ScFe4AlN2 (P-6m2)

This crystal was derived from ScTi4AlN2 (P-6m2; itself made from Ti2AlN by substitution) by replacing Ti by Fe.

How was it computed?
Structure relaxed by PBEsol in the program VASP. Relaxed separately: the machine-learned potential MACE-MPA-0.

Computing times, on virtual CPUs of a shared server
Method | k-points | One run
PBEsol (VASP) | 14×14×3 | 5.1 min on 2 CPUs
MACE-MPA-0 | n/a | under 1 s on 1 CPU
One run is the wall time to compute the 8-atom cell from scratch, at fixed geometry with those k-points, plus any analysis of its bands, orbitals and charges, which differs between methods.

A machine-learned potential finds that this structure, once disturbed, distorts and gains at least 60 meV per atom. The density of states is a broadened average over interpolated bands, and can be 20% or more from the value at the Fermi level itself. Bulk ScFe4AlN2 was computed with parallel spins. At its relaxed geometry under PBEsol, one antiparallel start ends about 40 meV per magnetic atom lower, so the moment, gap and stability given are not the ground state's.

What does the calculation predict?
Method | Formation energy (eV/atom) | Spin moment per atom (μB) | Volume per atom (Å³) | Density of states at E_F (states/eV per atom)
PBEsol | −0.139 | 0.22 | 10.98 | 1.24
MACE-MPA-0 | −0.034 | n/a | 10.94 | n/a

It has no band gap in PBEsol, and the states at the Fermi level are mainly Fe d.

What is known of its stability?
At 0 K, MACE-MPA-0 finds it unstable against strain.

Where are the atoms?
{"space_group": "P-6m2 (No. 187)", "abc_angstrom": [2.862, 2.862, 12.387], "angles": [90, 90, 120], "sites": [["N", "2h", 0.3333, 0.6667, 0.262], ["Al", "1f", 0.6667, 0.3333, 0.5], ["Sc", "1a", 0, 0, 0], ["Fe", "2i", 0.6667, 0.3333, 0.1877], ["Fe", "2g", 0, 0, 0.3395]]}